Relaxed structures: NbMo3S7Se

Biaxial strain was applied to NbMo3S7Se in the (001) plane. Positive strain is tensile. Indices refer to the conventional cell of the ordered crystal (Pm). The atoms and the rest of the lattice relaxed, so that the only stress is the imposed one.

NbMo3S7Se (Pm), relaxed in rev-vdW-DF2 (VASP):
{"group": "Pm", "cell": {"a": 5.594, "b": 3.229, "c": 12.236, "beta": 90.04}, "sites": [["Mo", "1a", 0.3306, 0, 0.2461], ["Mo", "1a", 0.6641, 0, 0.7514], ["Mo", "1b", 0.8364, 0.5, 0.246], ["Nb", "1b", 0.1698, 0.5, 0.7515], ["S", "1a", 0.3369, 0, 0.6221], ["S", "1a", 0.3378, 0, 0.8806], ["S", "1a", 0.6662, 0, 0.1217], ["S", "1b", 0.1669, 0.5, 0.3724], ["S", "1b", 0.1672, 0.5, 0.1192], ["S", "1b", 0.8285, 0.5, 0.8782], ["S", "1b", 0.8286, 0.5, 0.6248], ["Se", "1a", 0.667, 0, 0.3861]]}

NbMo3S7Se (Pm), -3% biaxial strain in the (001) plane, relaxed in r2SCAN+D3(BJ) (VASP):
{"group": "Pm", "cell": {"a": 5.431, "b": 3.135, "c": 12.39, "beta": 90.04}, "sites": [["Mo", "1a", 0.3313, 0, 0.2458], ["Mo", "1a", 0.6635, 0, 0.7518], ["Mo", "1b", 0.8357, 0.5, 0.2457], ["Nb", "1b", 0.1707, 0.5, 0.752], ["S", "1a", 0.3362, 0, 0.6222], ["S", "1a", 0.3371, 0, 0.8813], ["S", "1a", 0.6663, 0, 0.1212], ["S", "1b", 0.167, 0.5, 0.3718], ["S", "1b", 0.1671, 0.5, 0.1191], ["S", "1b", 0.8291, 0.5, 0.8785], ["S", "1b", 0.8291, 0.5, 0.6253], ["Se", "1a", 0.6669, 0, 0.3853]]}

NbMo3S7Se (Pm), -3% biaxial strain in the (001) plane, relaxed in rev-vdW-DF2 (VASP):
{"group": "Pm", "cell": {"a": 5.426, "b": 3.132, "c": 12.394, "beta": 90.02}, "sites": [["Mo", "1a", 0.3314, 0, 0.2457], ["Mo", "1a", 0.6642, 0, 0.7518], ["Mo", "1b", 0.8356, 0.5, 0.2455], ["Nb", "1b", 0.1697, 0.5, 0.752], ["S", "1a", 0.3364, 0, 0.6209], ["S", "1a", 0.3373, 0, 0.8826], ["S", "1a", 0.6663, 0, 0.1199], ["S", "1b", 0.1668, 0.5, 0.373], ["S", "1b", 0.1671, 0.5, 0.1178], ["S", "1b", 0.8291, 0.5, 0.88], ["S", "1b", 0.8294, 0.5, 0.6238], ["Se", "1a", 0.6668, 0, 0.3869]]}

NbMo3S7Se (Pm), -1.5% biaxial strain in the (001) plane, relaxed in r2SCAN+D3(BJ) (VASP):
{"group": "Pm", "cell": {"a": 5.515, "b": 3.183, "c": 12.312, "beta": 90.03}, "sites": [["Mo", "1a", 0.3309, 0, 0.246], ["Mo", "1a", 0.6637, 0, 0.7516], ["Mo", "1b", 0.836, 0.5, 0.2459], ["Nb", "1b", 0.1705, 0.5, 0.7518], ["S", "1a", 0.3366, 0, 0.6228], ["S", "1a", 0.3374, 0, 0.8802], ["S", "1a", 0.6663, 0, 0.1222], ["S", "1b", 0.1669, 0.5, 0.3715], ["S", "1b", 0.1671, 0.5, 0.1198], ["S", "1b", 0.8287, 0.5, 0.8776], ["S", "1b", 0.829, 0.5, 0.6257], ["Se", "1a", 0.6668, 0, 0.3848]]}

NbMo3S7Se (Pm), -1.5% biaxial strain in the (001) plane, relaxed in rev-vdW-DF2 (VASP):
{"group": "Pm", "cell": {"a": 5.51, "b": 3.18, "c": 12.308, "beta": 90.02}, "sites": [["Mo", "1a", 0.3308, 0, 0.2459], ["Mo", "1a", 0.6643, 0, 0.7515], ["Mo", "1b", 0.8358, 0.5, 0.2458], ["Nb", "1b", 0.17, 0.5, 0.7517], ["S", "1a", 0.3368, 0, 0.6214], ["S", "1a", 0.3376, 0, 0.8815], ["S", "1a", 0.6661, 0, 0.1208], ["S", "1b", 0.1667, 0.5, 0.3728], ["S", "1b", 0.167, 0.5, 0.1185], ["S", "1b", 0.8289, 0.5, 0.8791], ["S", "1b", 0.8292, 0.5, 0.6242], ["Se", "1a", 0.6666, 0, 0.3866]]}

NbMo3S7Se (Pm), +1.5% biaxial strain in the (001) plane, relaxed in r2SCAN+D3(BJ) (VASP):
{"group": "Pm", "cell": {"a": 5.683, "b": 3.28, "c": 12.186, "beta": 90.05}, "sites": [["Mo", "1a", 0.33, 0, 0.2462], ["Mo", "1a", 0.6638, 0, 0.7514], ["Mo", "1b", 0.8367, 0.5, 0.2461], ["Nb", "1b", 0.1705, 0.5, 0.7515], ["S", "1a", 0.3372, 0, 0.6242], ["S", "1a", 0.3382, 0, 0.8784], ["S", "1a", 0.666, 0, 0.1239], ["S", "1b", 0.1668, 0.5, 0.3706], ["S", "1b", 0.1669, 0.5, 0.1211], ["S", "1b", 0.8284, 0.5, 0.627], ["S", "1b", 0.8285, 0.5, 0.8759], ["Se", "1a", 0.6669, 0, 0.3837]]}

NbMo3S7Se (Pm), +1.5% biaxial strain in the (001) plane, relaxed in rev-vdW-DF2 (VASP):
{"group": "Pm", "cell": {"a": 5.677, "b": 3.277, "c": 12.17, "beta": 90.04}, "sites": [["Mo", "1a", 0.3301, 0, 0.2462], ["Mo", "1a", 0.6641, 0, 0.7513], ["Mo", "1b", 0.8367, 0.5, 0.2461], ["Nb", "1b", 0.17, 0.5, 0.7514], ["S", "1a", 0.3373, 0, 0.6228], ["S", "1a", 0.3382, 0, 0.8796], ["S", "1a", 0.666, 0, 0.1225], ["S", "1b", 0.1668, 0.5, 0.372], ["S", "1b", 0.1671, 0.5, 0.1198], ["S", "1b", 0.8284, 0.5, 0.6255], ["S", "1b", 0.8284, 0.5, 0.8773], ["Se", "1a", 0.6669, 0, 0.3855]]}

NbMo3S7Se (Pm), +3% biaxial strain in the (001) plane, relaxed in r2SCAN+D3(BJ) (VASP):
{"group": "Pm", "cell": {"a": 5.767, "b": 3.329, "c": 12.132, "beta": 90.06}, "sites": [["Mo", "1a", 0.3297, 0, 0.2462], ["Mo", "1a", 0.6638, 0, 0.7513], ["Mo", "1b", 0.8371, 0.5, 0.2461], ["Nb", "1b", 0.1705, 0.5, 0.7514], ["S", "1a", 0.3375, 0, 0.625], ["S", "1a", 0.3384, 0, 0.8776], ["S", "1a", 0.666, 0, 0.1247], ["S", "1b", 0.1667, 0.5, 0.3701], ["S", "1b", 0.167, 0.5, 0.1216], ["S", "1b", 0.828, 0.5, 0.6277], ["S", "1b", 0.8282, 0.5, 0.8752], ["Se", "1a", 0.6671, 0, 0.383]]}

NbMo3S7Se (Pm), +3% biaxial strain in the (001) plane, relaxed in rev-vdW-DF2 (VASP):
{"group": "Pm", "cell": {"a": 5.761, "b": 3.326, "c": 12.112, "beta": 90.05}, "sites": [["Mo", "1a", 0.3294, 0, 0.2462], ["Mo", "1a", 0.6644, 0, 0.7513], ["Mo", "1b", 0.8367, 0.5, 0.2461], ["Nb", "1b", 0.1703, 0.5, 0.7513], ["S", "1a", 0.3379, 0, 0.6236], ["S", "1a", 0.3388, 0, 0.8788], ["S", "1a", 0.6657, 0, 0.1233], ["S", "1b", 0.1664, 0.5, 0.3714], ["S", "1b", 0.1667, 0.5, 0.1203], ["S", "1b", 0.8284, 0.5, 0.6262], ["S", "1b", 0.8286, 0.5, 0.8765], ["Se", "1a", 0.6667, 0, 0.3849]]}

NbMo3S7Se (Pm), +3% biaxial strain in the (001) plane, other dimensions held, relaxed in r2SCAN+D3(BJ) (VASP):
{"group": "Pm", "cell": {"a": 5.767, "b": 3.329, "c": 12.246, "beta": 90.04}, "sites": [["Mo", "1a", 0.3295, 0, 0.2463], ["Mo", "1a", 0.664, 0, 0.7513], ["Mo", "1b", 0.8369, 0.5, 0.2462], ["Nb", "1b", 0.1707, 0.5, 0.7514], ["S", "1a", 0.3377, 0, 0.626], ["S", "1a", 0.3386, 0, 0.8765], ["S", "1a", 0.6659, 0, 0.1258], ["S", "1b", 0.1665, 0.5, 0.369], ["S", "1b", 0.1668, 0.5, 0.1227], ["S", "1b", 0.8283, 0.5, 0.6287], ["S", "1b", 0.8284, 0.5, 0.8741], ["Se", "1a", 0.6668, 0, 0.382]]}

NbMo3S7Se (Pm), +3% biaxial strain in the (001) plane, other dimensions held, relaxed in rev-vdW-DF2 (VASP):
{"group": "Pm", "cell": {"a": 5.761, "b": 3.326, "c": 12.234, "beta": 90.03}, "sites": [["Mo", "1a", 0.3295, 0, 0.2462], ["Mo", "1a", 0.6644, 0, 0.7513], ["Mo", "1b", 0.8367, 0.5, 0.2461], ["Nb", "1b", 0.1703, 0.5, 0.7513], ["S", "1a", 0.3379, 0, 0.6247], ["S", "1a", 0.3387, 0, 0.8777], ["S", "1a", 0.6658, 0, 0.1245], ["S", "1b", 0.1664, 0.5, 0.3703], ["S", "1b", 0.1668, 0.5, 0.1215], ["S", "1b", 0.8285, 0.5, 0.6273], ["S", "1b", 0.8285, 0.5, 0.8754], ["Se", "1a", 0.6666, 0, 0.3837]]}
